Relaxed structures: Hf3Ta2S5Se5

One point defect at a time was put into Hf3Ta2S5Se5: Hf vacancy (next to 3 S and 3 Se); Ta vacancy (site 1 of 2); Cu interstitial. The perfect cell has 45 atoms. Its lattice was held, and the atoms relaxed.

A neutral Hf vacancy (next to 3 S and 3 Se) in Hf3Ta2S5Se5 (P3m1), 45-atom cell, relaxed in r2SCAN+D3(BJ):
{"group": "P31m", "cell": {"a": 6.211, "c": 30.272}, "sites": [["Hf", "1a", 0, 0, 0.2048], ["Hf", "1a", 0, 0, 0.5963], ["Hf", "2b", "1/3", "2/3", 0.0236], ["Hf", "2b", "1/3", "2/3", 0.205], ["Hf", "2b", "1/3", "2/3", 0.5963], ["S", "3c", 0, 0.3253, 0.0617], ["S", "3c", 0, 0.3331, 0.2535], ["S", "3c", 0, 0.6656, 0.745], ["S", "3c", 0, 0.6663, 0.1576], ["S", "3c", 0, 0.6666, 0.3461], ["Se", "3c", 0, 0.3313, 0.8441], ["Se", "3c", 0, 0.3333, 0.445], ["Se", "3c", 0, 0.3333, 0.6499], ["Se", "3c", 0, 0.5318, 0.9513], ["Se", "3c", 0, 0.6667, 0.5427], ["Ta", "1a", 0, 0, 0.392], ["Ta", "1a", 0, 0, 0.7905], ["Ta", "2b", "1/3", "2/3", 0.392], ["Ta", "2b", "1/3", "2/3", 0.7916]]}

A neutral Hf vacancy (next to 3 S and 3 Se) in Hf3Ta2S5Se5 (P3m1), 45-atom cell, relaxed in rVV10:
{"group": "P31m", "cell": {"a": 6.286, "c": 30.282}, "sites": [["Hf", "1a", 0, 0, 0.2046], ["Hf", "1a", 0, 0, 0.5964], ["Hf", "2b", "1/3", "2/3", 0.0243], ["Hf", "2b", "1/3", "2/3", 0.2049], ["Hf", "2b", "1/3", "2/3", 0.5964], ["S", "3c", 0, 0.3235, 0.0623], ["S", "3c", 0, 0.333, 0.2539], ["S", "3c", 0, 0.6655, 0.7447], ["S", "3c", 0, 0.6662, 0.1569], ["S", "3c", 0, 0.6666, 0.345], ["Se", "3c", 0, 0.3309, 0.8455], ["Se", "3c", 0, 0.3333, 0.4457], ["Se", "3c", 0, 0.3334, 0.6509], ["Se", "3c", 0, 0.5319, 0.9507], ["Se", "3c", 0, 0.6667, 0.5417], ["Ta", "1a", 0, 0, 0.3915], ["Ta", "1a", 0, 0, 0.7904], ["Ta", "2b", "1/3", "2/3", 0.3915], ["Ta", "2b", "1/3", "2/3", 0.7919]]}

A neutral Ta vacancy (site 1 of 2) in Hf3Ta2S5Se5 (P3m1), 45-atom cell, relaxed in r2SCAN+D3(BJ):
{"group": "P31m", "cell": {"a": 6.211, "c": 30.272}, "sites": [["Hf", "1a", 0, 0, 0.0106], ["Hf", "1a", 0, 0, 0.2024], ["Hf", "1a", 0, 0, 0.5983], ["Hf", "2b", "1/3", "2/3", 0.0096], ["Hf", "2b", "1/3", "2/3", 0.2023], ["Hf", "2b", "1/3", "2/3", 0.5986], ["S", "3c", 0, 0.3333, 0.2506], ["S", "3c", 0, 0.3345, 0.0574], ["S", "3c", 0, 0.6611, 0.7497], ["S", "3c", 0, 0.6667, 0.3461], ["S", "3c", 0, 0.6667, 0.1545], ["Se", "3c", 0, 0.333, 0.6519], ["Se", "3c", 0, 0.3333, 0.4453], ["Se", "3c", 0, 0.4039, 0.8494], ["Se", "3c", 0, 0.6664, 0.5445], ["Se", "3c", 0, 0.6684, 0.9557], ["Ta", "1a", 0, 0, 0.3923], ["Ta", "2b", "1/3", "2/3", 0.3923], ["Ta", "2b", "1/3", "2/3", 0.7889]]}

A neutral Ta vacancy (site 1 of 2) in Hf3Ta2S5Se5 (P3m1), 45-atom cell, relaxed in rVV10:
{"group": "P31m", "cell": {"a": 6.286, "c": 30.282}, "sites": [["Hf", "1a", 0, 0, 0.0104], ["Hf", "1a", 0, 0, 0.2017], ["Hf", "1a", 0, 0, 0.599], ["Hf", "2b", "1/3", "2/3", 0.0092], ["Hf", "2b", "1/3", "2/3", 0.2017], ["Hf", "2b", "1/3", "2/3", 0.5993], ["S", "3c", 0, 0.3333, 0.2505], ["S", "3c", 0, 0.3347, 0.0574], ["S", "3c", 0, 0.6623, 0.7504], ["S", "3c", 0, 0.6667, 0.3449], ["S", "3c", 0, 0.6667, 0.1533], ["Se", "3c", 0, 0.3329, 0.6537], ["Se", "3c", 0, 0.3333, 0.4458], ["Se", "3c", 0, 0.3919, 0.8508], ["Se", "3c", 0, 0.6663, 0.5442], ["Se", "3c", 0, 0.6686, 0.9541], ["Ta", "1a", 0, 0, 0.3917], ["Ta", "2b", "1/3", "2/3", 0.3917], ["Ta", "2b", "1/3", "2/3", 0.7899]]}

A neutral Cu interstitial in Hf3Ta2S5Se5 (P3m1), 45-atom cell, relaxed in r2SCAN+D3(BJ):
{"group": "P31m", "cell": {"a": 6.211, "c": 30.272}, "sites": [["Cu", "1a", 0, 0, 0.0784], ["Hf", "3c", 0, 0.333, 0.0029], ["Hf", "3c", 0, 0.3333, 0.5983], ["Hf", "3c", 0, 0.3386, 0.2013], ["S", "1a", 0, 0, 0.1527], ["S", "1a", 0, 0, 0.3453], ["S", "1a", 0, 0, 0.7493], ["S", "2b", "1/3", "2/3", 0.1523], ["S", "2b", "1/3", "2/3", 0.3452], ["S", "2b", "1/3", "2/3", 0.7493], ["S", "3c", 0, 0.6578, 0.0525], ["S", "3c", 0, 0.6691, 0.249], ["Se", "1a", 0, 0, 0.5446], ["Se", "1a", 0, 0, 0.9493], ["Se", "2b", "1/3", "2/3", 0.5446], ["Se", "2b", "1/3", "2/3", 0.949], ["Se", "3c", 0, 0.6667, 0.6519], ["Se", "3c", 0, 0.6667, 0.4444], ["Se", "3c", 0, 0.6668, 0.8485], ["Ta", "3c", 0, 0.3334, 0.3915], ["Ta", "3c", 0, 0.3334, 0.7955]]}

A neutral Cu interstitial in Hf3Ta2S5Se5 (P3m1), 45-atom cell, relaxed in rVV10:
{"group": "P31m", "cell": {"a": 6.286, "c": 30.282}, "sites": [["Cu", "1a", 0, 0, 0.0786], ["Hf", "3c", 0, 0.3325, 0.0024], ["Hf", "3c", 0, "1/3", 0.5982], ["Hf", "3c", 0, 0.3395, 0.2022], ["S", "1a", 0, 0, 0.1535], ["S", "1a", 0, 0, 0.3444], ["S", "1a", 0, 0, 0.7484], ["S", "2b", "1/3", "2/3", 0.1526], ["S", "2b", "1/3", "2/3", 0.3446], ["S", "2b", "1/3", "2/3", 0.7482], ["S", "3c", 0, 0.6558, 0.0526], ["S", "3c", 0, 0.6693, 0.2504], ["Se", "1a", 0, 0, 0.5434], ["Se", "1a", 0, 0, 0.9477], ["Se", "2b", "1/3", "2/3", 0.5434], ["Se", "2b", "1/3", "2/3", 0.9475], ["Se", "3c", 0, 0.6665, 0.4455], ["Se", "3c", 0, 0.6667, 0.6528], ["Se", "3c", 0, 0.6669, 0.8492], ["Ta", "3c", 0, 0.3324, 0.3913], ["Ta", "3c", 0, 0.3339, 0.795]]}
